Relaxed structures: TaNbFe2B2

One point defect at a time was put into TaNbFe2B2: B vacancy (site 1 of 2); Nb vacancy; Ta vacancy. The perfect cell has 30 atoms. Its lattice was held, and the atoms relaxed.

A neutral B vacancy (site 1 of 2) in TaNbFe2B2 (Amm2), 30-atom cell, spin-polarized, relaxed in r2SCAN:
29
Lattice="6.1404 -3.2252 0 -3.0702 -6.4505 0 -3.0702 1.6126 -6.9686" pbc="T T T"
Fe -1.55 -6.442 -5.458
Fe 1.55 -3.233 -5.458
Fe -1.535 0 -5.459
Fe 1.529 -6.458 -5.447
Fe -1.529 -3.218 -5.447
Fe -3.081 -4.823 -4.18
Fe 0 -4.838 -4.222
Fe -3.059 -1.627 -4.18
Fe 0.014 -1.61 -4.174
Fe 3.057 -1.616 -4.174
Nb -1.537 -6.428 -2.622
Nb 1.532 -6.428 -2.62
Nb -1.532 -3.248 -2.62
Nb 1.537 -3.248 -2.622
Nb 4.605 -3.225 -2.619
B -0.009 -8.034 -1.797
B -3.079 -4.833 -1.783
B 3.079 -4.843 -1.783
B 0.009 -1.642 -1.797
B 1.521 -8.054 -0.838
B -1.591 -4.841 -0.804
B 1.591 -4.834 -0.804
B 4.619 -4.847 -0.838
B 1.535 -1.613 -0.838
Ta 3.07 -6.45 -0.012
Ta -0.006 -6.401 -0.046
Ta 0.006 -3.275 -0.046
Ta 3.08 -3.219 -0.013
Ta -0.01 -0.006 -0.013

A neutral B vacancy (site 1 of 2) in TaNbFe2B2 (Amm2), 30-atom cell, spin-polarized, relaxed in PBEsol:
29
Lattice="6.1112 -3.1917 0 -3.0556 -6.3833 0 -3.0556 1.5958 -6.8618" pbc="T T T"
Ta 0 -4.787 -6.854
Ta 0.009 -1.589 -6.851
Ta 3.046 -1.603 -6.851
Fe -1.542 -6.375 -5.37
Fe 1.524 -6.39 -5.367
Fe -1.524 -3.185 -5.367
Fe 1.542 -3.2 -5.37
Fe -1.528 0 -5.37
Fe 0 -4.787 -4.164
Fe -3.069 -4.771 -4.107
Fe -3.042 -1.612 -4.107
Fe 0.012 -1.589 -4.105
Fe 3.043 -1.603 -4.105
Nb -1.52 -6.356 -2.604
Nb 1.516 -6.355 -2.603
Nb -1.516 -3.22 -2.603
Nb 1.52 -3.219 -2.604
Nb 4.583 -3.192 -2.603
B -0.01 -7.953 -1.787
B -3.067 -4.78 -1.774
B 3.067 -4.795 -1.774
B 0.01 -1.622 -1.787
B 1.515 -7.971 -0.819
B -1.583 -4.79 -0.783
B 1.583 -4.785 -0.783
B 4.597 -4.796 -0.819
B 1.528 -1.596 -0.819
Ta -0.006 -6.342 -0.015
Ta 0.006 -3.233 -0.015

A neutral Nb vacancy in TaNbFe2B2 (Amm2), 30-atom cell, spin-polarized, relaxed in r2SCAN:
29
Lattice="6.1404 -3.2252 0 -3.0702 -6.4505 0 -3.0702 1.6126 -6.9686" pbc="T T T"
Fe 1.535 -6.45 -5.457
Fe -1.514 -6.47 -5.435
Fe -1.556 -3.206 -5.435
Fe 1.517 -3.246 -5.446
Fe -1.517 0.021 -5.446
Fe 0.063 -8.002 -4.154
Fe 0.052 -4.898 -4.152
Fe 3.007 -4.899 -4.154
Fe -3.123 -4.777 -4.152
Fe 0 -1.613 -4.187
Nb -1.522 -6.449 -2.61
Nb -1.548 -3.226 -2.61
Nb 1.54 -3.213 -2.622
Nb 4.6 -3.238 -2.622
B 0.009 -8.05 -1.797
B 3.061 -4.851 -1.797
B -3.07 -4.831 -1.797
B 0 -4.845 -1.797
B 0 -1.613 -1.791
B 1.539 -8.036 -0.885
B 1.531 -4.865 -0.885
B -1.535 -4.838 -0.836
B 4.602 -4.832 -0.834
B 1.539 -1.618 -0.834
Ta 0.034 -6.461 -0.05
Ta -3.061 -6.445 -0.009
Ta 3.036 -6.44 -0.05
Ta -0.009 -3.23 -0.009
Ta 3.07 -3.225 -0.019

A neutral Nb vacancy in TaNbFe2B2 (Amm2), 30-atom cell, spin-polarized, relaxed in PBEsol:
29
Lattice="6.1112 -3.1917 0 -3.0556 -6.3833 0 -3.0556 1.5958 -6.8618" pbc="T T T"
Ta 0 -1.596 -6.856
Ta 0.005 -7.972 -6.849
Ta -3.061 -1.603 -6.849
Fe -1.525 -6.387 -5.354
Fe 1.528 -6.383 -5.359
Fe -1.531 -3.188 -5.354
Fe 1.527 -3.191 -5.361
Fe -1.527 -0.001 -5.361
Fe 0.05 -7.935 -4.087
Fe 0.05 -4.829 -4.087
Fe 3.005 -4.832 -4.087
Fe -3.105 -4.746 -4.087
Fe 0 -1.596 -4.118
Nb -1.513 -6.379 -2.604
Nb -1.542 -3.196 -2.604
Nb 1.533 -3.188 -2.607
Nb 4.578 -3.195 -2.607
B 0.015 -7.957 -1.787
B -3.064 -4.771 -1.787
B 0.008 -4.804 -1.787
B 3.04 -4.809 -1.787
B 0 -1.596 -1.779
B 1.53 -7.951 -0.857
B 1.525 -4.816 -0.857
B -1.528 -4.787 -0.825
B 4.579 -4.786 -0.818
B 1.532 -1.597 -0.818
Ta 0.026 -6.391 -0.012
Ta 3.03 -6.375 -0.012

A neutral Ta vacancy in TaNbFe2B2 (Amm2), 30-atom cell, spin-polarized, relaxed in r2SCAN:
29
Lattice="6.1404 -3.2252 0 -3.0702 -6.4505 0 -3.0702 1.6126 -6.9686" pbc="T T T"
Fe -1.476 -6.392 -5.478
Fe 1.487 -6.395 -5.479
Fe -1.487 -3.281 -5.479
Fe 1.476 -3.284 -5.478
Fe -1.535 0 -5.447
Fe 0.02 -8.039 -4.188
Fe -3.046 -4.859 -4.196
Fe 0 -4.838 -4.177
Fe 3.046 -4.817 -4.196
Fe -0.02 -1.637 -4.188
Nb 1.569 -6.462 -2.59
Nb -1.525 -6.444 -2.633
Nb -1.569 -3.214 -2.59
Nb 1.525 -3.232 -2.633
Nb 4.605 -3.225 -2.623
B 0 -4.838 -1.797
B -0.004 -1.605 -1.799
B 3.074 -1.621 -1.799
B 3.066 -4.87 -1.734
B -3.066 -4.806 -1.734
B 1.542 -8.055 -0.836
B -1.533 -4.834 -0.837
B 1.533 -4.842 -0.837
B 4.599 -4.846 -0.836
B 1.535 -1.613 -0.841
Ta 0.009 -6.449 -0.032
Ta -0.009 -3.226 -0.032
Ta 3.075 -3.213 -0.021
Ta -0.004 -0.013 -0.021

A neutral Ta vacancy in TaNbFe2B2 (Amm2), 30-atom cell, spin-polarized, relaxed in PBEsol:
29
Lattice="6.1112 -3.1917 0 -3.0556 -6.3833 0 -3.0556 1.5958 -6.8618" pbc="T T T"
Ta -3.043 -4.783 -6.857
Ta -3.068 -1.6 -6.857
Ta 0.006 -1.593 -6.856
Ta 3.05 -1.598 -6.856
Fe -1.483 -6.341 -5.39
Fe 1.481 -6.347 -5.389
Fe -1.481 -3.228 -5.389
Fe 1.483 -3.234 -5.39
Fe -1.528 0 -5.361
Fe -3.052 -4.79 -4.123
Fe 0 -4.787 -4.123
Fe 3.052 -4.785 -4.123
Fe 0.001 -1.596 -4.12
Fe 3.055 -1.596 -4.12
Nb -1.521 -6.375 -2.615
Nb 1.552 -6.392 -2.589
Nb -1.552 -3.183 -2.589
Nb 1.521 -3.2 -2.615
Nb 4.583 -3.192 -2.608
B 0 -4.787 -1.773
B -0.004 -1.593 -1.781
B 3.06 -1.599 -1.781
B -3.053 -4.756 -1.733
B 3.053 -4.819 -1.733
B 1.541 -7.961 -0.811
B -1.534 -4.774 -0.812
B 1.534 -4.801 -0.812
B 4.571 -4.806 -0.811
B 1.528 -1.596 -0.819
